Crystal record: Fe4InGaN2 (P-6m2)

Fe4InGaN2 was modelled from Sc4InGaN2 (P-6m2) by replacing Sc by Fe.

How was it computed?
The geometry is from PBEsol (our DFT code, 420 eV cutoff) under symmetry constraints. Values from the hybrid HSE06 (our DFT code) and the machine-learned potential MACE-MPA-0 follow a separate relaxation.

Computing times, on virtual CPUs of a shared AMD EPYC server
Method | k-points | One run
PBEsol (our DFT code) | 14×14×3 | 83 s on 1 CPU
r2SCAN (our DFT code) | 14×14×3 | 95 s on 1 CPU
HSE06 (our DFT code) | 11×11×3 | 65 s on 12 CPUs
RPA@PBEsol (VASP) | n/a | not given
MACE-MPA-0 | n/a | under 1 s on 1 CPU
One run is the wall time to compute the 8-atom cell from scratch, at fixed geometry with those k-points, plus any analysis of its bands, orbitals and charges, which differs between methods. The RPA's time for a cell covers about twenty starts of its program, on the primitive cell and several k-meshes, which count as one run.

HSE06 tends to make a metal's bands too wide and its moments too large, so a GGA is often nearer to measurement. The density of states is a broadened average over interpolated bands, and can be 20% or more from the value at the Fermi level itself. The spins were started parallel, and another order may lie lower.

Where are the atoms?
data_Fe4InGaN2
_symmetry_space_group_name_H-M 'P-6m2'
_symmetry_Int_Tables_number 187
_cell_length_a 2.906
_cell_length_b 2.906
_cell_length_c 12.005
_cell_angle_alpha 90
_cell_angle_beta 90
_cell_angle_gamma 120
loop_
_atom_site_label
_atom_site_fract_x
_atom_site_fract_y
_atom_site_fract_z
N1 0.3333 0.6667 0.2585
Fe1 0.6667 0.3333 0.3353
Fe2 0 0 0.1851
Ga1 0 0 0.5
In1 0.6667 0.3333 0

What is known of its stability?
At 0 K, PBEsol finds no imaginary vibration at the zone centre. The RPA's numerical error is about 5 meV per atom in a crystal with a clear gap and 15 in one without (40 in a magnetic metal), or at times three times that, so it doesn't resolve smaller differences. Its formation energies count from magnetic elements whose own energies can be 0.1 to 0.2 eV per atom off. In RPA@PBEsol (VASP), at the PBEsol geometry and so with some strain energy, this crystal's formation energy from the elements is 0.111 eV/atom.

What does the calculation predict?
Formation energy (eV/atom): PBEsol gives −0.107, MACE-MPA-0 gives 0.037
Spin moment per atom (μB): PBEsol gives 0.40, HSE06 gives 1.87
Volume per atom (Å³): PBEsol gives 10.97, MACE-MPA-0 gives 11.35
Bulk modulus (GPa): PBEsol gives 190, MACE-MPA-0 gives 105
Density of states at E_F (states/eV per atom): PBEsol gives 0.59, HSE06 gives 0.33

It has no band gap in PBEsol, and the states at the Fermi level are mainly Fe d. It has none in HSE06 either. LDA in the program VASP disagrees on the density of states at E_F, giving 0.98 states/eV per atom.